Monoclinic Hf2SnS6 from first principles

The starting structure is that of HfS2 (P-3m1), with 1/3 of the Hf replaced by Sn in one ordered arrangement.

How was it computed?
VASP relaxed the cell in PBE+D3(BJ), with PBE PAW potentials (S, Sn_d, Hf_pv), a 450 eV cutoff, Gaussian smearing of 0.02 eV. That geometry also served for the hybrid HSE06@PBE (GPAW). A copy was also relaxed with the machine-learned potential PET-OMAD-S+D3(BJ).

Computing times, on virtual CPUs of a shared server
Method | k-points | One run
PBE+D3(BJ) (VASP) | 7×7×3 | not given
r2SCAN+rVV10 (VASP) | 7×7×3 | not given
HSE06@PBE (GPAW) | 4×4×2 | 5.6 min on 2 CPUs
PET-OMAD-S+D3(BJ) | n/a | under 1 s on 1 CPU
One run is the wall time to compute the 9-atom cell from scratch, at fixed geometry with those k-points, plus any analysis of its bands, orbitals and charges, which differs between methods.

The HSE06@PBE k-mesh misses a band edge, which was reached by a step of 0.21 eV along the PBE+D3(BJ) bands. The formation energy's elemental references include the S8 molecule.

What does the calculation predict?
Band gap (eV): PBE+D3(BJ) gives 0.69, HSE06@PBE gives 1.48
Formation energy (eV/atom): PBE+D3(BJ) gives −1.271, PET-OMAD-S+D3(BJ) gives −1.311
Volume per atom (Å³): PBE+D3(BJ) gives 22.10, PET-OMAD-S+D3(BJ) gives 20.68
Bulk modulus (GPa): PET-OMAD-S+D3(BJ) gives 46

In PBE+D3(BJ) the gap is indirect; the valence edge is mainly S p; the conduction edge is mainly Hf d, S p and Sn s.

What is known of its stability?
At 0 K, PET-OMAD-S+D3(BJ) finds no imaginary vibration in a supercell of 36 atoms.

Where are the atoms?
The crystal is monoclinic (C2/m). Its primitive cell in fractional coordinates:
a, b, c = 3.616, 6.877, 8.539 Å; α, β, γ = 103.39°, 90°, 105.24°
S 0.4761 0.9521 0.6994
S 0.8625 0.7251 0.9789
S 0.8003 0.6007 0.3616
S 0.1997 0.3993 0.6384
S 0.1375 0.2749 0.0211
S 0.5239 0.0479 0.3006
Sn 0 0 0.5
Hf 0.325 0.65 0.1689
Hf 0.675 0.35 0.8311